Relaxed structures from a DFT study of H on O's site in ZnInGaO4 (R3m); ordered model, (1 Ga + 3 Zn)-coordinated O site

They can include metastable forms, forms that only their symmetry keeps from distorting, and reference structures, such as a clean host or a free molecule. Many lattices were held, and may come from another functional.

A supercell with the defect (9 Ga, 1 H, 9 In, 35 O and 9 Zn atoms, charge +1), relaxed in r2SCAN:
63
Lattice="-4.9757 -8.6182 0 -9.9514 0 0 3.3171 -3.8303 -8.603" pbc="T T T"
Zn -9.947 -9.563 -8.574
Zn -3.329 -9.548 -8.59
Zn -4.961 -6.724 -8.591
Zn -6.65 -3.838 -8.566
Zn -3.304 -3.831 -8.574
H -3.301 -7.651 -8.425
O -8.283 -10.527 -8.045
O -4.964 -10.53 -8.042
O -1.678 -10.515 -8.047
O -6.626 -7.651 -8.042
O -0.017 -7.635 -8.048
O -4.971 -4.812 -8.047
O -1.646 -4.814 -8.047
O 1.638 -4.799 -8.041
O -3.322 -9.464 -6.218
O -4.881 -6.764 -6.218
O -1.758 -6.762 -6.205
Ga -11.615 -10.518 -6.08
Ga -8.29 -10.533 -6.077
Ga -4.976 -10.525 -6.075
O -9.953 -9.574 -6.1
O -6.632 -9.576 -6.079
Ga -9.968 -7.661 -6.079
Ga -6.626 -7.667 -6.074
O -8.296 -6.718 -6.076
Ga -8.303 -4.795 -6.082
Ga -4.965 -4.801 -6.08
Ga -1.666 -4.804 -6.079
O -6.631 -3.829 -6.106
O -3.316 -3.834 -6.1
O -0.013 -3.827 -6.076
Ga -3.319 -7.662 -5.754
O -10.003 -7.637 -4.133
O -6.583 -7.631 -4.127
O -8.29 -4.787 -4.131
O -4.976 -4.843 -4.136
O -1.664 -4.845 -4.133
O -6.682 -1.888 -4.136
O -3.321 -1.918 -4.128
O 0.053 -1.887 -4.127
O -3.322 -7.663 -3.931
In -9.955 -9.571 -3.07
In -6.628 -9.573 -3.067
In -8.292 -6.702 -3.076
In -9.95 -3.831 -3.077
In -6.633 -3.83 -3.086
In -3.315 -3.837 -3.07
In -13.268 -9.602 -2.913
In -11.588 -6.691 -2.922
In -4.998 -6.691 -2.912
O -8.291 -8.607 -2.013
O -9.919 -5.727 -1.972
O -6.66 -5.716 -1.956
O -8.28 -2.911 -1.956
O -4.987 -2.879 -2.008
O -1.648 -2.878 -2.013
O -11.577 -8.636 -1.94
O -5.003 -8.635 -1.933
O -3.316 -5.709 -1.94
Zn -8.292 -8.615 -0.035
Zn -9.941 -5.739 -0.003
Zn -4.981 -2.875 -0.036
Zn -1.657 -2.872 -0.034

A supercell with the defect (25 Ga, 1 H, 25 In, 99 O and 25 Zn atoms, charge +1), relaxed in r2SCAN:
175
Lattice="-8.2929 -4.7879 8.603 0 9.5758 8.603 -8.2929 4.7879 -8.603" pbc="T T T"
Ga -9.952 3.83 -6.085
Ga -6.635 3.831 -6.085
O -8.293 4.788 -6.096
Ga -8.293 6.702 -6.085
O -9.953 3.829 -4.126
O -6.634 3.83 -4.126
O -8.293 6.704 -4.126
In -13.27 1.914 -3.054
In -9.952 1.914 -3.057
In -6.635 1.914 -3.057
In -3.316 1.914 -3.054
In -11.611 4.788 -3.058
In -8.293 4.788 -3.073
In -4.975 4.788 -3.06
In -9.952 7.661 -3.057
In -6.634 7.662 -3.06
In -8.293 10.535 -3.054
O -11.609 2.874 -1.994
O -8.293 2.881 -1.984
O -4.978 2.874 -1.994
O -9.945 5.742 -1.984
O -6.64 5.742 -1.986
O -8.293 8.616 -1.994
Zn -11.615 2.87 -0.026
Zn -8.293 2.897 -0.019
Zn -4.971 2.869 -0.027
Zn -9.929 5.732 -0.02
Zn -6.64 5.743 -0.025
Zn -8.294 8.625 -0.027
H -8.293 4.789 0.164
O -9.935 1.942 0.549
O -6.652 1.942 0.549
O -11.578 4.789 0.549
O -5.004 4.789 0.549
O -9.937 7.632 0.549
O -6.648 7.636 0.549
O -13.262 1.919 0.55
O -3.324 1.919 0.551
O -8.293 10.526 0.551
O -8.293 2.991 2.391
O -9.849 5.687 2.391
O -6.735 5.687 2.39
Ga -11.609 -0.947 2.524
Ga -8.293 -0.94 2.529
Ga -4.977 -0.947 2.524
O -13.272 0.002 2.51
O -9.951 0.029 2.518
O -6.635 0.029 2.518
O -3.314 0.002 2.51
Ga -13.273 1.913 2.52
Ga -9.948 1.939 2.524
Ga -6.638 1.939 2.524
Ga -3.314 1.913 2.521
O -14.927 2.869 2.51
O -11.609 2.873 2.517
O -4.977 2.874 2.518
O -1.659 2.869 2.51
Ga -14.918 4.783 2.524
Ga -11.588 4.779 2.524
Ga -4.997 4.779 2.525
Ga -1.668 4.783 2.524
O -13.243 5.731 2.517
O -3.342 5.731 2.518
Ga -9.933 7.646 2.524
Ga -6.652 7.647 2.525
Ga -13.253 7.651 2.529
Ga -3.333 7.652 2.529
O -11.585 8.603 2.518
O -8.293 8.617 2.518
O -5.001 8.604 2.518
Ga -11.602 10.527 2.524
Ga -8.293 10.538 2.521
Ga -4.985 10.528 2.524
O -9.948 11.492 2.51
O -6.638 11.493 2.51
Ga -8.292 4.789 2.856
O -11.606 -0.955 4.474
O -8.293 -0.956 4.476
O -4.98 -0.955 4.474
O -13.263 1.918 4.477
O -3.323 1.918 4.478
O -9.9 1.954 4.476
O -6.686 1.954 4.476
O -14.923 4.79 4.474
O -11.551 4.814 4.476
O -5.035 4.813 4.476
O -1.663 4.789 4.475
O -9.944 7.596 4.476
O -6.642 7.596 4.476
O -13.267 7.659 4.476
O -3.319 7.659 4.477
O -11.61 10.529 4.474
O -8.293 10.527 4.478
O -4.977 10.529 4.475
O -8.293 4.788 4.677
In -9.951 0 5.54
In -6.635 0 5.54
In -11.604 2.876 5.537
In -4.983 2.876 5.538
In -13.268 5.746 5.54
In -3.318 5.745 5.54
In -11.61 8.618 5.54
In -8.293 8.611 5.538
In -4.976 8.618 5.54
In -8.293 -2.873 5.556
In -14.928 8.618 5.556
In -1.659 8.618 5.557
In -8.293 2.847 5.699
In -9.974 5.758 5.698
In -6.612 5.758 5.699
O -9.954 -1.914 6.61
O -6.633 -1.914 6.61
O -8.293 0.92 6.644
O -11.605 0.961 6.603
O -4.982 0.961 6.603
O -13.263 3.833 6.603
O -3.323 3.833 6.603
O -14.927 6.7 6.61
O -11.643 6.722 6.645
O -4.943 6.722 6.645
O -1.659 6.7 6.61
O -13.267 9.577 6.61
O -9.952 9.569 6.603
O -6.635 9.569 6.603
O -3.32 9.577 6.61
O -9.981 3.813 6.674
O -6.605 3.813 6.674
O -8.293 6.737 6.674
Zn -9.953 -1.917 8.582
Zn -6.633 -1.917 8.582
Zn -8.292 0.936 8.623
Zn -11.618 0.953 8.578
Zn -4.964 0.952 8.579
Zn -13.277 3.826 8.578
Zn -9.969 3.82 8.65
Zn -6.617 3.82 8.65
Zn -3.307 3.823 8.579
Zn -14.93 6.703 8.582
Zn -11.629 6.714 8.623
Zn -8.293 6.723 8.65
Zn -4.957 6.714 8.624
Zn -1.657 6.703 8.583
Zn -13.27 9.577 8.582
Zn -9.95 9.588 8.579
Zn -6.636 9.588 8.579
Zn -3.317 9.577 8.583
O -8.293 -2.87 9.15
O -14.925 8.617 9.15
O -9.97 -0.003 9.16
O -6.614 -0.003 9.159
O -11.638 2.856 9.167
O -8.293 2.861 9.159
O -4.948 2.856 9.167
O -13.281 5.731 9.16
O -3.305 5.729 9.16
O -9.962 5.751 9.159
O -6.625 5.751 9.159
O -11.603 8.637 9.159
O -4.984 8.636 9.16
O -1.661 8.617 9.15
O -8.293 8.65 9.167
O -8.293 0.947 11.103
Ga -8.293 2.867 11.132
O -9.961 3.825 11.096
O -6.625 3.825 11.096
Ga -9.957 5.748 11.132
Ga -6.63 5.748 11.132
O -11.619 6.709 11.103
O -8.293 6.714 11.096
O -4.967 6.708 11.103
O -8.293 2.875 13.077
O -9.95 5.744 13.077
O -6.637 5.744 13.077
O -8.293 4.788 15.217
Zn -8.293 4.788 17.19

A supercell with the defect (9 Ga, 1 H, 9 In, 35 O and 9 Zn atoms, charge +1), relaxed in HSE06:
63
Lattice="-4.9688 -8.6062 0 -9.9376 0 0 3.3125 -3.825 -8.6122" pbc="T T T"
Zn -9.933 -9.551 -8.601
Zn -6.638 -3.832 -8.591
Zn -3.301 -3.825 -8.601
H -3.301 -7.643 -8.431
O -8.274 -10.513 -8.053
O -1.674 -10.501 -8.053
O -6.616 -7.642 -8.05
O -0.018 -7.628 -8.056
O -4.963 -4.804 -8.053
O -1.647 -4.806 -8.055
O 1.638 -4.791 -8.051
O -4.959 -10.514 -8.05
O -3.318 -9.453 -6.214
O -4.876 -6.753 -6.213
O -1.754 -6.751 -6.203
Ga -11.597 -10.504 -6.089
Ga -8.28 -10.518 -6.086
Ga -4.972 -10.51 -6.084
O -9.939 -9.561 -6.105
O -6.624 -9.563 -6.089
Ga -9.953 -7.652 -6.089
Ga -6.618 -7.657 -6.084
O -8.284 -6.708 -6.087
Ga -8.291 -4.787 -6.092
Ga -4.958 -4.792 -6.089
Ga -1.666 -4.794 -6.089
O -6.622 -3.824 -6.112
O -3.312 -3.828 -6.105
O -0.013 -3.822 -6.087
Ga -3.314 -7.651 -5.77
O -9.985 -7.628 -4.143
O -6.579 -7.624 -4.137
O -8.279 -4.78 -4.14
O -4.969 -4.831 -4.145
O -1.661 -4.833 -4.143
O -6.669 -1.888 -4.146
O -3.315 -1.914 -4.136
O 0.046 -1.886 -4.137
O -3.316 -7.652 -3.951
In -9.941 -9.557 -3.086
In -6.619 -9.559 -3.078
In -8.281 -6.693 -3.092
In -9.937 -3.826 -3.092
In -6.624 -3.825 -3.1
In -3.31 -3.831 -3.086
In -13.25 -9.587 -2.94
In -11.572 -6.681 -2.946
In -4.99 -6.681 -2.94
O -11.564 -8.622 -1.965
O -8.281 -8.595 -2.032
O -4.992 -8.62 -1.958
O -9.908 -5.72 -1.994
O -6.647 -5.711 -1.982
O -3.311 -5.703 -1.965
O -8.27 -2.901 -1.982
O -4.979 -2.874 -2.031
O -1.646 -2.874 -2.032
Zn -4.961 -2.863 -0.056
Zn -8.281 -8.604 -0.044
Zn -9.93 -5.732 -0.016
Zn -6.636 -5.728 -0.01
Zn -8.28 -2.882 -0.01
Zn -1.655 -2.868 -0.044

A supercell with the defect (9 Ga, 1 H, 9 In, 35 O and 9 Zn atoms, charge +1), relaxed in PBEsol:
63
Lattice="-4.9748 -8.6167 0 -9.9497 0 0 3.3166 -3.8296 -8.5971" pbc="T T T"
Zn -9.946 -9.561 -8.577
Zn -3.328 -9.545 -8.588
Zn -4.956 -6.725 -8.588
Zn -6.649 -3.838 -8.569
Zn -3.305 -3.831 -8.577
H -3.299 -7.648 -8.436
O -1.676 -10.516 -8.051
O -0.017 -7.634 -8.053
O -4.971 -4.809 -8.051
O -1.646 -4.812 -8.053
O -8.282 -10.525 -8.05
O -4.966 -10.53 -8.047
O -6.627 -7.651 -8.048
O 1.637 -4.799 -8.047
O -3.322 -9.458 -6.237
O -4.877 -6.765 -6.235
O -1.761 -6.762 -6.221
Ga -11.612 -10.517 -6.084
Ga -8.289 -10.531 -6.081
Ga -4.976 -10.523 -6.079
O -9.951 -9.573 -6.104
O -6.632 -9.574 -6.081
Ga -9.966 -7.66 -6.083
Ga -6.625 -7.666 -6.079
O -8.295 -6.718 -6.081
Ga -8.302 -4.794 -6.086
Ga -4.964 -4.799 -6.084
Ga -1.667 -4.802 -6.083
O -6.631 -3.83 -6.11
O -3.315 -3.833 -6.103
O -0.014 -3.827 -6.08
Ga -3.318 -7.661 -5.758
O -10.002 -7.635 -4.137
O -6.581 -7.627 -4.131
O -8.288 -4.786 -4.133
O -4.975 -4.843 -4.14
O -1.664 -4.844 -4.137
O -6.682 -1.887 -4.14
O -3.321 -1.918 -4.131
O 0.055 -1.886 -4.132
O -3.322 -7.662 -3.936
In -9.954 -9.569 -3.075
In -6.626 -9.57 -3.073
In -8.29 -6.701 -3.082
In -9.948 -3.83 -3.082
In -6.631 -3.828 -3.089
In -3.315 -3.836 -3.074
In -13.266 -9.6 -2.916
In -11.586 -6.689 -2.927
In -4.997 -6.688 -2.916
O -8.29 -8.605 -2.02
O -9.917 -5.725 -1.978
O -6.659 -5.712 -1.96
O -8.277 -2.911 -1.96
O -4.987 -2.878 -2.012
O -1.648 -2.877 -2.02
O -11.576 -8.634 -1.946
O -5.002 -8.633 -1.94
O -3.315 -5.707 -1.946
Zn -8.292 -8.615 -0.043
Zn -9.94 -5.738 -0.011
Zn -4.987 -2.878 -0.039
Zn -1.657 -2.872 -0.043
